NbZn2Ga (P4/mmm)

NbZn2Ga was modelled from NbZn2Al (P4/mmm) by replacing Al by Ga.

Method
Structure relaxed by r2SCAN in our DFT code. Relaxed separately: PBEsol (our DFT code).

Computing times, on virtual CPUs of a shared AMD EPYC server
Method | k-points | One run
r2SCAN (our DFT code) | 10×10×10 | 24 s on 1 CPU
PBEsol (our DFT code) | 10×10×10 | 20 s on 1 CPU
rMS-RPBEl (VASP) | 10×10×10 | not given
MS2 (GPAW) | 10×10×10 | not given
HSE06 (our DFT code) | 8×8×8 | 47 s on 2 CPUs
PBEsol+DMFT (w2dynamics) | 14×14×14 | not given
One run is the wall time to compute the 4-atom cell from scratch, at fixed geometry with those k-points, plus any analysis of its bands, orbitals and charges, which differs between methods. DMFT's k-points and times are for primitive cells, which can have fewer atoms, and one run covers its bands and all the iterations of its loop.

The plasma energy is the unscreened one, from the bands' slopes on the Fermi surface, which was sampled on a fine grid of its own, and not on the k-mesh. It is not the plasmon's energy, which is shifted by transitions between bands. Among metals that have been measured, Drude fits to optical data mostly come within 10% of such values for simple and noble metals. They are up to about 40% lower for transition metals and their compounds, and lower still for strongly correlated ones. The mean over directions is a root mean square. The resistivity is only the part that phonons cause in a perfect, ordered crystal, by the Boltzmann equation with harmonic phonons and no thermal expansion. In tests, half of 74 compounds measured 1.1 to 2 times r2SCAN's value, or 1.2 to 2.1 times PBEsol's, in part from their defects. A quarter measured more, carbides often several times as much, and a few about a third less than was computed. The mean over directions is the inverse of the mean conductivity, and is near a polycrystal's value.

Properties
Property | Method and value
Formation energy (eV/atom) | r2SCAN gives −0.311, PBEsol gives −0.295
Volume per atom (Å³) | r2SCAN gives 14.97, PBEsol gives 14.71
Resistivity from phonons at 300 K (mean over directions), in μΩ cm | r2SCAN gives 7.1, PBEsol gives 6.9
Drude plasma energy (mean over directions), in eV | r2SCAN gives 5.01, PBEsol gives 5.00

It has no band gap in r2SCAN, and the states at the Fermi level are mainly Nb d. It has none in HSE06 either. Dynamical mean-field theory (PBEsol+DMFT in w2dynamics; U = 3 eV and J = 0.48 eV on Nb d) describes the paramagnet at 600 K. Such results depend on U and J. The paramagnet is a Fermi liquid. It has a mass enhancement of 1.1 and no large unscreened d moment.

Stability
At 0 K, r2SCAN finds no imaginary vibration in a supercell of 108 atoms.

Structure
data_NbZn2Ga
_symmetry_space_group_name_H-M 'P4/mmm'
_symmetry_Int_Tables_number 123
_cell_length_a 3.874
_cell_length_b 3.874
_cell_length_c 3.99
_cell_angle_alpha 90
_cell_angle_beta 90
_cell_angle_gamma 90
loop_
_atom_site_label
_atom_site_fract_x
_atom_site_fract_y
_atom_site_fract_z
Ga1 0.5 0.5 0
Zn1 0 0.5 0.5
Nb1 0 0 0